Relaxed structures: SiO2

In SiO2, every Si atom was replaced by Ge or Sn. Each began in the structure of SiO2, and the atoms and the lattice relaxed within its symmetry.

GeO2 (Ibam), unstable to distortion according to a learned potential, relaxed in PBEsol (our DFT code):
{"group": "Ibam", "cell": {"a": 4.923, "b": 11.456, "c": 9.529}, "sites": [["Ge", "4a", 0, 0, 0.25], ["Ge", "8j", 0.2276, 0.3345, 0], ["O", "8j", 0.1241, 0.3051, 0.5], ["O", "16k", 0.2213, 0.087, 0.3465]]}

GeO2 (Ibam), unstable to distortion according to a learned potential, relaxed in r2SCAN+D3(BJ) (our DFT code):
{"group": "Ibam", "cell": {"a": 4.829, "b": 11.277, "c": 9.464}, "sites": [["Ge", "4a", 0, 0, 0.25], ["Ge", "8j", 0.2109, 0.3348, 0], ["O", "8j", 0.1466, 0.3082, 0.5], ["O", "16k", 0.223, 0.0881, 0.3467]]}

GeO2 (Ibam), unstable to distortion according to a learned potential, relaxed in HSE06 (our DFT code):
{"group": "Ibam", "cell": {"a": 5.049, "b": 11.483, "c": 9.522}, "sites": [["Ge", "4a", 0, 0, 0.25], ["Ge", "8j", 0.2391, 0.3338, 0], ["O", "8j", 0.0978, 0.3, 0.5], ["O", "16k", 0.2086, 0.0867, 0.3488]]}

GeO2 (Ibam), unstable to distortion according to a learned potential, relaxed in vdW-DF-cx (SIESTA):
{"group": "Ibam", "cell": {"a": 4.779, "b": 11.443, "c": 9.596}, "sites": [["Ge", "4a", 0, 0, 0.25], ["Ge", "8j", 0.2133, 0.3357, 0], ["O", "8j", 0.1606, 0.3118, 0.5], ["O", "16k", 0.242, 0.0882, 0.3419]]}

SnO2 (Ibam), unstable to distortion according to a learned potential, relaxed in PBEsol (our DFT code):
{"group": "Ibam", "cell": {"a": 4.023, "b": 13.722, "c": 11.132}, "sites": [["O", "8j", 0.2297, 0.3064, 0.5], ["O", "16k", 0.2253, 0.4163, 0.149], ["Sn", "4a", 0, 0, 0.25], ["Sn", "8j", 0.2278, 0.156, 0.5]]}

SnO2 (Ibam), unstable to distortion according to a learned potential, relaxed in LDA (VASP):
{"group": "Ibam", "cell": {"a": 3.976, "b": 13.655, "c": 11.072}, "sites": [["O", "8j", 0.2376, 0.3064, 0.5], ["O", "16k", 0.2192, 0.417, 0.1492], ["Sn", "4a", 0, 0, 0.25], ["Sn", "8j", 0.2365, 0.1553, 0.5]]}

SnO2 (Ibam), unstable to distortion according to a learned potential, relaxed in r2SCAN+D3(BJ) (our DFT code):
{"group": "Ibam", "cell": {"a": 4.002, "b": 13.667, "c": 11.119}, "sites": [["O", "8j", 0.2361, 0.3068, 0.5], ["O", "16k", 0.2285, 0.4163, 0.1485], ["Sn", "4a", 0, 0, 0.25], ["Sn", "8j", 0.235, 0.1562, 0.5]]}

SnO2 (Ibam), unstable to distortion according to a learned potential, relaxed in rMS-RPBEl (VASP):
{"group": "Ibam", "cell": {"a": 4.086, "b": 13.871, "c": 11.282}, "sites": [["O", "8j", 0.2227, 0.3063, 0.5], ["O", "16k", 0.2352, 0.4154, 0.1482], ["Sn", "4a", 0, 0, 0.25], ["Sn", "8j", 0.2208, 0.157, 0.5]]}

SnO2 (Ibam), unstable to distortion according to a learned potential, relaxed in HSE06 (our DFT code):
{"group": "Ibam", "cell": {"a": 4.017, "b": 13.744, "c": 11.116}, "sites": [["O", "8j", 0.2314, 0.3059, 0.5], ["O", "16k", 0.2377, 0.4163, 0.1472], ["Sn", "4a", 0, 0, 0.25], ["Sn", "8j", 0.2303, 0.157, 0.5]]}

SnO2 (Ibam), unstable to distortion according to a learned potential, relaxed in vdW-DF-cx (SIESTA):
{"group": "Ibam", "cell": {"a": 4.123, "b": 13.646, "c": 11.241}, "sites": [["O", "8j", 0.2271, 0.308, 0.5], ["O", "16k", 0.2105, 0.4155, 0.152], ["Sn", "4a", 0, 0, 0.25], ["Sn", "8j", 0.2225, 0.155, 0.5]]}
